Relaxed structures: Y4O3

In Y4O3, every Y atom was replaced by Sc, In or La. Each began in the structure of Y4O3, and the atoms and the lattice relaxed within its symmetry.

Y4O3 (I4/mmm), relaxed in PBEsol (VASP):
{"group": "I4/mmm", "cell": {"a": 4.741, "c": 9.869}, "sites": [["O", "2a", 0, 0, 0], ["O", "4d", 0, 0.5, 0.25], ["Y", "4c", 0, 0.5, 0], ["Y", "4e", 0, 0, 0.2388]]}

Y4O3 (I4/mmm), relaxed in OFR2 (VASP):
{"group": "I4/mmm", "cell": {"a": 4.748, "c": 9.953}, "sites": [["O", "2a", 0, 0, 0], ["O", "4d", 0, 0.5, 0.25], ["Y", "4c", 0, 0.5, 0], ["Y", "4e", 0, 0, 0.2386]]}

Y4O3 (I4/mmm), relaxed in WC (SIESTA):
{"group": "I4/mmm", "cell": {"a": 4.756, "c": 9.892}, "sites": [["O", "2a", 0, 0, 0], ["O", "4d", 0, 0.5, 0.25], ["Y", "4c", 0, 0.5, 0], ["Y", "4e", 0, 0, 0.2395]]}

Sc4O3 (I4/mmm), relaxed in PBEsol (VASP):
{"group": "I4/mmm", "cell": {"a": 4.399, "c": 9.069}, "sites": [["O", "2a", 0, 0, 0], ["O", "4d", 0, 0.5, 0.25], ["Sc", "4c", 0, 0.5, 0], ["Sc", "4e", 0, 0, 0.239]]}

Sc4O3 (I4/mmm), relaxed in OFR2 (VASP):
{"group": "I4/mmm", "cell": {"a": 4.406, "c": 9.122}, "sites": [["O", "2a", 0, 0, 0], ["O", "4d", 0, 0.5, 0.25], ["Sc", "4c", 0, 0.5, 0], ["Sc", "4e", 0, 0, 0.2396]]}

Sc4O3 (I4/mmm), relaxed in WC (SIESTA):
{"group": "I4/mmm", "cell": {"a": 4.402, "c": 9.071}, "sites": [["O", "2a", 0, 0, 0], ["O", "4d", 0, 0.5, 0.25], ["Sc", "4c", 0, 0.5, 0], ["Sc", "4e", 0, 0, 0.2395]]}

In4O3 (I4/mmm), unstable to distortion according to a learned potential, relaxed in PBEsol (VASP):
{"group": "I4/mmm", "cell": {"a": 4.906, "c": 9.421}, "sites": [["In", "4c", 0, 0.5, 0], ["In", "4e", 0, 0, 0.267], ["O", "2a", 0, 0, 0], ["O", "4d", 0, 0.5, 0.25]]}

In4O3 (I4/mmm), unstable to distortion according to a learned potential, relaxed in OFR2 (VASP):
{"group": "I4/mmm", "cell": {"a": 4.918, "c": 9.377}, "sites": [["In", "4c", 0, 0.5, 0], ["In", "4e", 0, 0, 0.2682], ["O", "2a", 0, 0, 0], ["O", "4d", 0, 0.5, 0.25]]}

In4O3 (I4/mmm), unstable to distortion according to a learned potential, relaxed in WC (SIESTA):
{"group": "I4/mmm", "cell": {"a": 4.925, "c": 9.523}, "sites": [["In", "4c", 0, 0.5, 0], ["In", "4e", 0, 0, 0.2655], ["O", "2a", 0, 0, 0], ["O", "4d", 0, 0.5, 0.25]]}

La4O3 (I4/mmm), relaxed in PBEsol (VASP):
{"group": "I4/mmm", "cell": {"a": 5.083, "c": 10.33}, "sites": [["La", "4c", 0, 0.5, 0], ["La", "4e", 0, 0, 0.2434], ["O", "2a", 0, 0, 0], ["O", "4d", 0, 0.5, 0.25]]}

La4O3 (I4/mmm), relaxed in OFR2 (VASP):
{"group": "I4/mmm", "cell": {"a": 5.091, "c": 10.408}, "sites": [["La", "4c", 0, 0.5, 0], ["La", "4e", 0, 0, 0.2425], ["O", "2a", 0, 0, 0], ["O", "4d", 0, 0.5, 0.25]]}

La4O3 (I4/mmm), relaxed in WC (SIESTA):
{"group": "I4/mmm", "cell": {"a": 5.108, "c": 10.367}, "sites": [["La", "4c", 0, 0.5, 0], ["La", "4e", 0, 0, 0.244], ["O", "2a", 0, 0, 0], ["O", "4d", 0, 0.5, 0.25]]}

Sc4O3 (I4/mmm), held on the lattice of Y4O3, relaxed in r2SCAN (VASP):
{"group": "I4/mmm", "cell": {"a": 4.77, "c": 10.082}, "sites": [["O", "2a", 0, 0, 0], ["O", "4d", 0, 0.5, 0.25], ["Sc", "4c", 0, 0.5, 0], ["Sc", "4e", 0, 0, 0.2342]]}

Sc4O3 (I4/mmm), held on the lattice of Y4O3, relaxed in PBEsol (VASP):
{"group": "I4/mmm", "cell": {"a": 4.741, "c": 9.871}, "sites": [["O", "2a", 0, 0, 0], ["O", "4d", 0, 0.5, 0.25], ["Sc", "4c", 0, 0.5, 0], ["Sc", "4e", 0, 0, 0.2317]]}

Sc4O3 (I4/mmm), held on the lattice of Y4O3, relaxed in OFR2 (VASP):
{"group": "I4/mmm", "cell": {"a": 4.748, "c": 9.953}, "sites": [["O", "2a", 0, 0, 0], ["O", "4d", 0, 0.5, 0.25], ["Sc", "4c", 0, 0.5, 0], ["Sc", "4e", 0, 0, 0.2334]]}

Sc4O3 (I4/mmm), held on the lattice of Y4O3, relaxed in WC (SIESTA):
{"group": "I4/mmm", "cell": {"a": 4.756, "c": 9.891}, "sites": [["O", "2a", 0, 0, 0], ["O", "4d", 0, 0.5, 0.25], ["Sc", "4c", 0, 0.5, 0], ["Sc", "4e", 0, 0, 0.2322]]}
